Relaxed structures: WMoSe4

One point defect at a time was put into WMoSe4: W-on-Mo antisite; Se-on-W antisite. The perfect cell has 24 atoms. Its lattice was held, and the atoms relaxed.

A neutral Se-on-W antisite in WMoSe4 (P-6m2), 24-atom cell, spin-polarized, relaxed in PBE+D3(BJ) (GPAW):
{"group": "Amm2", "cell": {"a": 12.741, "b": 6.553, "c": 11.35}, "sites": [["Mo", "2a", 0, 0, 0.1662], ["Mo", "2a", 0, 0, 0.6668], ["Mo", "4d", 0, 0.2499, 0.4171], ["Se", "2b", 0.5, 0, 0.899], ["Se", "4c", 0.1311, 0, 0.3332], ["Se", "4c", 0.1312, 0, 0.8336], ["Se", "4c", 0.3691, 0, 0.163], ["Se", "4c", 0.3692, 0, 0.6702], ["Se", "8f", 0.1317, 0.2495, 0.5836], ["Se", "8f", 0.3613, 0.2304, 0.4172], ["W", "2b", 0.5, 0, 0.3284], ["W", "4e", 0.5, 0.2365, 0.5823]]}
